Computed properties of Sr2Co2CP2 (C2/m)

This crystal was built from Sr2Fe2CP2 (C2/m) by replacing Fe by Co.

We optimised the atoms and lattice with plane-wave r2SCAN in VASP, keeping the symmetry. For comparison we relaxed it with PBEsol (GPAW) and the machine-learned potential PET-OMat-S.

Computing times, on virtual CPUs of a shared Intel Xeon server
Method | k-points | One run
r2SCAN (VASP) | 11×11×7 | not given
r2SCAN (GPAW) | 11×11×7 | 15 min on 8 CPUs
PBEsol (GPAW) | 11×11×7 | 4.6 min on 8 CPUs
MS-B86bl (VASP) | 11×11×7 | not given
PET-OMat-S | n/a | under 1 s on 1 CPU
PBEsol+DMFT (w2dynamics) | 10×10×10 | not given
One run is the wall time to compute the 7-atom cell from scratch, at fixed geometry with those k-points, plus any analysis of its bands, orbitals and charges, which differs between methods. DMFT's k-points and times are for primitive cells, which can have fewer atoms, and one run covers its bands and all the iterations of its loop.

The properties listed below are for a state with no moment on Co. The formation energy's elemental references include diamond-cubic C and orthorhombic P. The density of states is a broadened average over interpolated bands, and can be 20% or more from the value at the Fermi level itself.

The crystal is monoclinic (C2/m). Its primitive cell in extended XYZ format, in Å:
7
Lattice="5.4303 -1.9356 -0.0188 5.4303 1.9356 -0.0188 -3.974 0 5.8112" pbc="T T T"
C 0 0 0
P -0.867 0 4.44
P 7.754 0 1.334
Co 1.701 0 0.382
Co 5.186 0 5.392
Sr 2.089 0 3.937
Sr 4.798 0 1.837

Method | Formation energy (eV/atom) | Volume per atom (Å³) | Bulk modulus (GPa) | Density of states at E_F (states/eV per atom)
r2SCAN | −0.644 | 17.41 | n/a | 0.66
PBEsol | −0.632 | 16.88 | n/a | 0.62
PET-OMat-S | −0.604 | 17.66 | 75 | n/a

It has no band gap in r2SCAN, and the states at the Fermi level are mainly Co d. Dynamical mean-field theory (PBEsol+DMFT in w2dynamics; U = 7.3 eV and J = 0.88 eV on Co d; a static U of 2 eV on P p) describes the paramagnet at 600 K. Such results depend on U and J, and some true Mott insulators stay metals. The paramagnet is a Fermi liquid. It has a mass enhancement of 1.2 and no large unscreened d moment.

At 0 K, PET-OMat-S finds no imaginary vibration in a supercell of 56 atoms.